Relaxed structures: TiWB2

Films of TiWB2 with (010) faces were cut to different thicknesses. Each has the bulk's composition, and bare surfaces. Indices refer to the conventional cell of the ordered crystal (Pmc21). The in-plane lattice was held at the bulk's, and all atoms relaxed.

TiWB2 (Pmc21), relaxed in PBEsol:
{"group": "Pmc2_1", "cell": {"a": 3.068, "b": 4.481, "c": 5.89}, "sites": [["B", "2a", 0, 0.3509, 0.6411], ["B", "2b", 0.5, 0.1402, 0.7062], ["Ti", "2a", 0, 0.1302, 0.9996], ["W", "2b", 0.5, 0.373, 0.3486]]}

TiWB2 (Pmc21), relaxed in r2SCAN+SOC:
{"group": "Pmc2_1", "cell": {"a": 3.079, "b": 4.503, "c": 5.915}, "sites": [["B", "2a", 0, 0.3509, 0.641], ["B", "2b", 0.5, 0.1416, 0.7061], ["Ti", "2a", 0, 0.1302, 0], ["W", "2b", 0.5, 0.3732, 0.3485]]}

The (010) surface of TiWB2 (Pmc21), 4.5 Å film, relaxed in r2SCAN:
8
Lattice="5.9152 0 0 0 3.0795 0 0 0 16.3432" pbc="T T F"
W 0.803 1.54 6.657
B 5.176 0 6.821
Ti 2.946 0 7.389
B 4.706 1.54 7.599
B 1.749 1.54 8.745
Ti 5.903 0 8.955
B 2.219 0 9.522
W 3.76 1.54 9.687

The (010) surface of TiWB2 (Pmc21), 4.5 Å film, relaxed in PBEsol:
8
Lattice="5.8902 0 0 0 3.0677 0 0 0 16.3432" pbc="T T F"
W 0.805 1.534 6.662
B 5.155 0 6.828
Ti 2.93 0 7.396
B 4.683 1.534 7.607
B 1.738 1.534 8.736
Ti 5.875 0 8.948
B 2.21 0 9.516
W 3.75 1.534 9.682

The (010) surface of TiWB2 (Pmc21), 4.5 Å film, relaxed in r2SCAN+SOC:
8
Lattice="5.9155 0 0 0 3.0786 0 0 0 16.3432" pbc="T T F"
W 0.803 1.539 6.656
B 5.176 0 6.823
Ti 2.946 0 7.387
B 4.707 1.539 7.598
B 1.749 1.539 8.745
Ti 5.904 0 8.956
B 2.218 0 9.521
W 3.76 1.539 9.687

The (010) surface of TiWB2 (Pmc21), 9.0 Å film, relaxed in r2SCAN:
16
Lattice="5.9152 0 0 0 3.0795 0 0 0 20.8247" pbc="T T F"
W 0.87 1.54 6.596
B 5.188 0 6.665
B 4.702 1.54 7.364
Ti 2.952 0 7.541
Ti 5.891 0 8.795
B 1.716 1.54 8.767
B 2.108 0 9.725
W 3.837 1.54 9.843
W 0.88 1.54 10.982
B 5.065 0 11.099
Ti 2.933 0 12.029
B 4.673 1.54 12.057
Ti 5.909 0 13.283
B 1.745 1.54 13.46
B 2.231 0 14.16
W 3.827 1.54 14.228

The (010) surface of TiWB2 (Pmc21), 9.0 Å film, relaxed in PBEsol:
16
Lattice="5.8902 0 0 0 3.0677 0 0 0 20.8247" pbc="T T F"
W 0.864 1.534 6.62
B 5.163 0 6.696
B 4.684 1.534 7.425
Ti 2.934 0 7.55
Ti 5.868 0 8.809
B 1.708 1.534 8.772
B 2.101 0 9.728
W 3.826 1.534 9.838
W 0.881 1.534 10.987
B 5.046 0 11.097
Ti 2.923 0 12.016
B 4.654 1.534 12.052
Ti 5.879 0 13.275
B 1.739 1.534 13.399
B 2.217 0 14.129
W 3.809 1.534 14.205

The (010) surface of TiWB2 (Pmc21), 9.0 Å film, relaxed in r2SCAN+SOC:
16
Lattice="5.9155 0 0 0 3.0786 0 0 0 20.8247" pbc="T T F"
W 0.869 1.539 6.595
B 5.188 0 6.662
B 4.701 1.539 7.357
Ti 2.954 0 7.541
Ti 5.892 0 8.794
B 1.717 1.539 8.767
B 2.107 0 9.724
W 3.837 1.539 9.843
W 0.879 1.539 10.981
B 5.065 0 11.101
Ti 2.935 0 12.031
B 4.674 1.539 12.057
Ti 5.911 0 13.283
B 1.743 1.539 13.467
B 2.23 0 14.162
W 3.827 1.539 14.23

The (010) surface of TiWB2 (Pmc21), 13.4 Å film, relaxed in r2SCAN:
24
Lattice="5.9152 0 0 0 3.0795 0 0 0 25.3061" pbc="T T F"
B 5.194 0 6.646
W 0.878 1.54 6.587
B 4.709 1.54 7.338
Ti 2.962 0 7.538
Ti 5.896 0 8.777
B 1.724 1.54 8.754
B 2.114 0 9.721
W 3.841 1.54 9.837
W 0.885 1.54 10.97
B 5.068 0 11.082
B 4.683 1.54 12.015
Ti 2.941 0 12.06
Ti 5.899 0 13.246
B 1.725 1.54 13.291
B 2.11 0 14.224
W 3.843 1.54 14.336
W 0.883 1.54 15.469
B 5.071 0 15.585
Ti 2.939 0 16.529
B 4.682 1.54 16.552
Ti 0.005 0 17.768
B 1.751 1.54 17.968
B 2.236 0 18.66
W 3.836 1.54 18.719

The (010) surface of TiWB2 (Pmc21), 13.4 Å film, relaxed in PBEsol:
24
Lattice="5.8902 0 0 0 3.0677 0 0 0 25.3061" pbc="T T F"
W 0.871 1.534 6.621
B 5.166 0 6.689
B 4.689 1.534 7.413
Ti 2.944 0 7.558
Ti 5.874 0 8.801
B 1.716 1.534 8.77
B 2.107 0 9.734
W 3.828 1.534 9.844
W 0.884 1.534 10.982
B 5.047 0 11.089
B 4.664 1.534 12.022
Ti 2.932 0 12.063
Ti 5.877 0 13.244
B 1.718 1.534 13.284
B 2.102 0 14.218
W 3.829 1.534 14.324
W 0.883 1.534 15.462
B 5.052 0 15.572
Ti 2.929 0 16.505
B 4.662 1.534 16.536
Ti 5.889 0 17.748
B 1.744 1.534 17.893
B 2.221 0 18.617
W 3.816 1.534 18.685

The (010) surface of TiWB2 (Pmc21), 13.4 Å film, relaxed in r2SCAN+SOC:
24
Lattice="5.9155 0 0 0 3.0786 0 0 0 25.3061" pbc="T T F"
B 5.195 0 6.644
W 0.879 1.539 6.585
B 4.708 1.539 7.331
Ti 2.964 0 7.537
Ti 5.897 0 8.776
B 1.725 1.539 8.754
B 2.113 0 9.72
W 3.841 1.539 9.838
W 0.884 1.539 10.971
B 5.067 0 11.082
B 4.682 1.539 12.015
Ti 2.941 0 12.06
Ti 5.899 0 13.246
B 1.724 1.539 13.291
B 2.11 0 14.224
W 3.842 1.539 14.336
W 0.883 1.539 15.468
B 5.071 0 15.586
Ti 2.94 0 16.53
B 4.683 1.539 16.552
Ti 0.006 0 17.769
B 1.75 1.539 17.975
B 2.238 0 18.662
W 3.836 1.539 18.721
